Hg2Cd5S6Te (R3m)

This crystal was modelled from Hg2Zn5S6Te (R3m; itself made from ZnS by substitution) by replacing Zn by Cd.

How was it computed?
Structure relaxed by PBEsol in the program Quantum ESPRESSO. Relaxed separately: the machine-learned potential PET-OMat-S.

Computing times, on virtual CPUs of a shared server
Method | k-points | One run
PBEsol (Quantum ESPRESSO) | 6×6×6 | 7 min on 8 CPUs
PET-OMat-S | n/a | under 1 s on 1 CPU
One run is the wall time to compute the 14-atom cell from scratch, at fixed geometry with those k-points, plus any analysis of its bands, orbitals and charges, which differs between methods.

The formation energy's elemental references include the S8 molecule.

Where are the atoms?
The crystal is trigonal (R3m). Its primitive cell in extended XYZ format, in Å:
14
Lattice="4.1971 0 0 2.0986 -3.6348 0 -2.0986 1.2116 -24.079" pbc="T T T"
S 4.197 -2.423 -21.365
S 0 0 -18
S 2.099 -1.212 -14.621
S 4.197 -2.423 -11.305
S 0 0 -7.987
S 4.197 -2.423 -0.605
Cd 4.197 -2.423 -23.887
Cd 4.197 -2.423 -13.848
Cd 0 0 -10.53
Cd 2.099 -1.212 -7.206
Cd 4.197 -2.423 -3.099
Te 2.099 -1.212 -4.388
Hg 0 0 -20.547
Hg 2.099 -1.212 -17.184

Hg has 4 S at 2.55 to 2.56 Å.

What does the calculation predict?
Property | Method and value
Formation energy (eV/atom) | PBEsol gives −0.441, PET-OMat-S gives −0.450
Volume per atom (Å³) | PBEsol gives 26.24, PET-OMat-S gives 27.70
Bulk modulus (GPa) | PET-OMat-S gives 48
Shear modulus (GPa) | PET-OMat-S gives 16
Debye temperature from elasticity (K) | PET-OMat-S gives 188
Highest TO phonon at Γ (cm⁻¹) | PET-OMat-S gives 280

It has no band gap in PBEsol. The force field Stillinger-Weber disagrees on the Debye temperature from elasticity, giving 261 K.

What is known of its stability?
At 0 K, local-orbital PBE+D3 in the program CP2K finds no imaginary vibration at the zone centre.